Computed properties of ScTaIn2As2 (F222)

ScTaIn2As2 was derived from ScTaGa2As2 (F222; itself made from TiSi2 by substitution) by replacing Ga by In.

Structure relaxed by PBEsol in the program GPAW. Relaxed separately: the machine-learned potential PET-OMAD-S.

Computing times, on virtual CPUs of a shared server
Method | k-points | One run
PBEsol (GPAW) | 9×9×9 | 2.8 min on 6 CPUs
r2SCAN (VASP) | 9×9×9 | not given
PET-OMAD-S | n/a | under 1 s on 1 CPU
One run is the wall time to compute the 6-atom cell from scratch, at fixed geometry with those k-points, plus any analysis of its bands, orbitals and charges, which differs between methods.

The density of states is a broadened average over interpolated bands, and can be 20% or more from the value at the Fermi level itself.

The crystal is orthorhombic (F222). Its primitive cell in extended XYZ format, in Å:
6
Lattice="0 4.553 4.6649 2.655 0 4.6649 2.655 4.553 0" pbc="T T T"
Sc 2.655 4.553 4.665
In 1.328 0.756 2.332
In 1.328 3.797 2.332
As 2.655 7.607 4.665
As 2.655 1.5 4.665
Ta 3.983 6.83 6.997

Property | Method and value
Formation energy (eV/atom) | PBEsol gives −0.256, PET-OMAD-S gives −0.248
Volume per atom (Å³) | PBEsol gives 18.80, PET-OMAD-S gives 18.85
Bulk modulus (GPa) | PET-OMAD-S gives 108
Density of states at E_F (states/eV per atom) | PBEsol gives 0.47

It has no band gap in PBEsol, and the states at the Fermi level are mainly Ta d and Sc d.

At 0 K, PET-OMAD-S finds no imaginary vibration in a supercell of 48 atoms.